Relaxed structures: PbO2

In PbO2, one Pb atom in 8 was replaced by Mg or W. All runs used one cell of 24 atoms, in which the atoms and the lattice relaxed.

PbO2 (P42/mnm), relaxed in vdW-DF3-opt2 (Quantum ESPRESSO):
{"group": "P4_2/mnm", "cell": {"a": 5.013, "c": 3.44}, "sites": [["O", "4g", 0.1925, 0.1925, 0.5], ["Pb", "2a", 0, 0, 0]]}

PbO2 (P42/mnm), relaxed in PBE0-1/3 (our DFT code):
{"group": "P4_2/mnm", "cell": {"a": 4.947, "c": 3.325}, "sites": [["O", "4g", 0.1921, 0.1921, 0.5], ["Pb", "2a", 0, 0, 0]]}

Mg substituting for Pb in PbO2 (P42/mnm), 1 in 8, spin-polarized, relaxed in r2SCAN (our DFT code):
{"group": "Immm", "cell": {"a": 7.011, "b": 7.031, "c": 13.493}, "sites": [["Mg", "2a", 0, 0, 0], ["O", "4g", 0, 0.2982, 0], ["O", "4h", 0, 0.3059, 0.5], ["O", "8l", 0, 0.3071, 0.2486], ["O", "8m", 0.1911, 0, 0.1199], ["O", "8m", 0.1923, 0, 0.374], ["Pb", "2c", 0, 0, 0.5], ["Pb", "4i", 0, 0, 0.2463], ["Pb", "4j", 0, 0.5, 0.1225], ["Pb", "4j", 0, 0.5, 0.375]]}

Mg substituting for Pb in PbO2 (P42/mnm), 1 in 8, spin-polarized, relaxed in PBEsol (our DFT code):
{"group": "Immm", "cell": {"a": 7.009, "b": 7.054, "c": 13.531}, "sites": [["Mg", "2a", 0, 0, 0], ["O", "4g", 0, 0.2987, 0], ["O", "4h", 0, 0.3061, 0.5], ["O", "8l", 0, 0.3074, 0.2483], ["O", "8m", 0.1912, 0, 0.1195], ["O", "8m", 0.1915, 0, 0.3737], ["Pb", "2c", 0, 0, 0.5], ["Pb", "4i", 0, 0, 0.2453], ["Pb", "4j", 0, 0.5, 0.1222], ["Pb", "4j", 0, 0.5, 0.3747]]}

Mg substituting for Pb in PbO2 (P42/mnm), 1 in 8, spin-polarized, relaxed in r2SCAN+rVV10 (our DFT code):
{"group": "Immm", "cell": {"a": 6.976, "b": 6.996, "c": 13.488}, "sites": [["Mg", "2a", 0, 0, 0], ["O", "4g", 0, 0.2975, 0], ["O", "4h", 0, 0.3057, 0.5], ["O", "8l", 0, 0.307, 0.2486], ["O", "8m", 0.1912, 0, 0.1196], ["O", "8m", 0.1924, 0, 0.3739], ["Pb", "2c", 0, 0, 0.5], ["Pb", "4i", 0, 0, 0.2462], ["Pb", "4j", 0, 0.5, 0.1223], ["Pb", "4j", 0, 0.5, 0.3751]]}

Mg substituting for Pb in PbO2 (P42/mnm), 1 in 8, spin-polarized, relaxed in PBE0-1/3 (our DFT code):
{"group": "Immm", "cell": {"a": 6.791, "b": 7.021, "c": 13.52}, "sites": [["Mg", "2a", 0, 0, 0], ["O", "4g", 0, 0.3029, 0], ["O", "4h", 0, 0.2992, 0.5], ["O", "8l", 0, 0.3029, 0.2528], ["O", "8m", 0.1936, 0, 0.1197], ["O", "8m", 0.196, 0, 0.3747], ["Pb", "2c", 0, 0, 0.5], ["Pb", "4i", 0, 0, 0.2416], ["Pb", "4j", 0, 0.5, 0.1361], ["Pb", "4j", 0, 0.5, 0.3786]]}

Mg substituting for Pb in PbO2 (P42/mnm), 1 in 8, spin-polarized, relaxed in HSE06 (our DFT code):
{"group": "Immm", "cell": {"a": 6.836, "b": 7.063, "c": 13.581}, "sites": [["Mg", "2a", 0, 0, 0], ["O", "4g", 0, 0.3023, 0], ["O", "4h", 0, 0.2997, 0.5], ["O", "8l", 0, 0.3034, 0.2524], ["O", "8m", 0.1933, 0, 0.1191], ["O", "8m", 0.1955, 0, 0.3745], ["Pb", "2c", 0, 0, 0.5], ["Pb", "4i", 0, 0, 0.2413], ["Pb", "4j", 0, 0.5, 0.1353], ["Pb", "4j", 0, 0.5, 0.3783]]}

W substituting for Pb in PbO2 (P42/mnm), 1 in 8, relaxed in r2SCAN (our DFT code):
{"group": "Immm", "cell": {"a": 7.014, "b": 7.075, "c": 13.665}, "sites": [["O", "4e", 0.2161, 0.5, 0.5], ["O", "4f", 0.1947, 0.5, 0], ["O", "8l", 0, 0.1805, 0.1046], ["O", "8l", 0, 0.1977, 0.3764], ["O", "8m", 0.192, 0.5, 0.2477], ["Pb", "2c", 0, 0, 0.5], ["Pb", "4i", 0, 0, 0.2493], ["Pb", "4j", 0, 0.5, 0.1221], ["Pb", "4j", 0, 0.5, 0.3759], ["W", "2a", 0, 0, 0]]}

W substituting for Pb in PbO2 (P42/mnm), 1 in 8, relaxed in PBEsol (our DFT code):
{"group": "Immm", "cell": {"a": 7.022, "b": 7.088, "c": 13.662}, "sites": [["O", "4e", 0.2163, 0.5, 0.5], ["O", "4f", 0.1944, 0.5, 0], ["O", "8l", 0, 0.1801, 0.1046], ["O", "8l", 0, 0.1969, 0.3762], ["O", "8m", 0.1919, 0.5, 0.2482], ["Pb", "2c", 0, 0, 0.5], ["Pb", "4i", 0, 0, 0.2492], ["Pb", "4j", 0, 0.5, 0.1223], ["Pb", "4j", 0, 0.5, 0.3762], ["W", "2a", 0, 0, 0]]}

W substituting for Pb in PbO2 (P42/mnm), 1 in 8, relaxed in vdW-DF3-opt2 (Quantum ESPRESSO):
{"group": "Immm", "cell": {"a": 7.046, "b": 7.112, "c": 13.779}, "sites": [["O", "4e", 0.216, 0.5, 0.5], ["O", "4f", 0.1946, 0.5, 0], ["O", "8l", 0, 0.1804, 0.1047], ["O", "8l", 0, 0.1969, 0.3761], ["O", "8m", 0.192, 0.5, 0.2482], ["Pb", "2c", 0, 0, 0.5], ["Pb", "4i", 0, 0, 0.2492], ["Pb", "4j", 0, 0.5, 0.1223], ["Pb", "4j", 0, 0.5, 0.3761], ["W", "2a", 0, 0, 0]]}

W substituting for Pb in PbO2 (P42/mnm), 1 in 8, relaxed in r2SCAN+rVV10 (our DFT code):
{"group": "Immm", "cell": {"a": 6.983, "b": 7.038, "c": 13.655}, "sites": [["O", "4e", 0.2159, 0.5, 0.5], ["O", "4f", 0.1949, 0.5, 0], ["O", "8l", 0, 0.181, 0.1049], ["O", "8l", 0, 0.1976, 0.3763], ["O", "8m", 0.192, 0.5, 0.2479], ["Pb", "2c", 0, 0, 0.5], ["Pb", "4i", 0, 0, 0.2491], ["Pb", "4j", 0, 0.5, 0.1222], ["Pb", "4j", 0, 0.5, 0.3759], ["W", "2a", 0, 0, 0]]}
